Relaxed structures: NiIn2SnO6

One point defect at a time was put into NiIn2SnO6: In interstitial; Sn interstitial. The perfect cell has 40 atoms. Its lattice was held, and the atoms relaxed.

NiIn2SnO6 (R3), spin-polarized, relaxed in PBEsol (VASP):
{"group": "R3", "cell": {"a": 5.378, "c": 14.175}, "sites": [["In", "3a", 0, 0, 0.287], ["In", "3a", 0, 0, 0.7856], ["Ni", "3a", 0, 0, 0.999], ["O", "9b", 0.0475, 0.6897, 0.0663], ["O", "9b", 0.0478, 0.3597, 0.5667], ["Sn", "3a", 0, 0, 0.4996]]}

A neutral In interstitial in NiIn2SnO6 (R3), 40-atom cell, spin-polarized, relaxed in PBEsol (VASP):
41
Lattice="0 6.2103 4.7252 -5.3783 3.1052 -4.7252 -5.3783 -3.1052 4.7252" pbc="T T T"
Ni -5.297 3.097 -4.484
O -6.379 4.617 -1.549
O -6.232 1.241 -1.437
O -3.265 3.233 -1.4
In -5.261 2.994 -0.834
In -8.008 4.608 -0.023
O -4.547 1.615 0.804
O -6.855 3.062 0.832
O -4.477 4.463 0.802
O -9.915 1.725 0.931
O -1.497 3.229 0.92
O -7.064 -0.289 1.016
O -1.771 -0.326 0.95
O -7.277 6.307 0.959
O -4.214 7.858 1.021
In -2.557 1.515 1.488
In -7.964 1.495 1.715
In -5.302 6.187 1.706
Sn -5.188 3.063 2.131
Sn -10.682 3.049 2.354
Sn -8.036 7.725 2.36
Sn -2.644 7.726 2.407
O -3.312 2.9 3.082
O -3.45 0.114 3.189
O -6.35 1.709 3.313
O -8.85 2.896 3.267
O -6.064 4.668 3.293
O -3.77 6.265 3.334
O -0.597 4.602 3.479
O -9.041 6.343 3.465
O -6.336 -1.831 3.554
In -5.382 -0.032 4.042
In -2.629 4.658 4.042
In -8.022 4.626 4.143
Ni -5.471 3.137 4.525
Ni -8.015 1.552 4.729
Ni -5.335 6.138 4.708
O -4.547 1.454 5.62
O -4.314 4.572 5.615
O -7.301 3.153 5.801
In -5.361 3.064 6.918
